Computed properties of Sc2RuAlO6 (P4/mmm)

Sc2RuAlO6 was built from La2TiAlO6 (P4/mmm; itself made from LaAlO3 by substitution) by replacing Ti by Fe, then replacing Fe by Ru, then replacing La by Sc.

VASP relaxed the cell in PBEsol, with PBE PAW potentials (O, Al, Sc_sv, Ru_pv), a 520 eV cutoff, Gaussian smearing of 0.1 eV. A copy was also relaxed with the machine-learned potential MACE-MPA-0.

Computing times, on virtual CPUs of a shared server
Method | k-points | One run
PBEsol (VASP) | 8×8×4 | 1.7 min on 4 CPUs
r2SCAN (VASP) | 8×8×4 | 8 min on 2 CPUs
MACE-MPA-0 | n/a | under 1 s on 1 CPU
One run is the wall time to compute the 10-atom cell from scratch, at fixed geometry with those k-points, plus any analysis of its bands, orbitals and charges, which differs between methods.

A machine-learned potential finds that this structure, once disturbed, distorts and gains at least 571 meV per atom. The density of states is a broadened average over interpolated bands, and can be 20% or more from the value at the Fermi level itself.

Property | PBEsol | MACE-MPA-0
Formation energy (eV/atom) | −2.219 | −2.247
Volume per atom (Å³) | 10.38 | 11.00
Density of states at E_F (states/eV per atom) | 0.53 | n/a

It has no band gap in PBEsol, and the states at the Fermi level are mainly Ru d and Sc d.

At 0 K, MACE-MPA-0 finds it unstable, with imaginary vibration at the zone centre (down to 230i cm⁻¹).

data_Sc2RuAlO6
_symmetry_space_group_name_H-M 'P4/mmm'
_symmetry_Int_Tables_number 123
_cell_length_a 3.719
_cell_length_b 3.719
_cell_length_c 7.506
_cell_angle_alpha 90
_cell_angle_beta 90
_cell_angle_gamma 90
loop_
_atom_site_label
_atom_site_fract_x
_atom_site_fract_y
_atom_site_fract_z
O1 0 0.5 0
O2 0 0 0.2401
O3 0 0.5 0.5
Al1 0 0 0
Ru1 0 0 0.5
Sc1 0.5 0.5 0.2242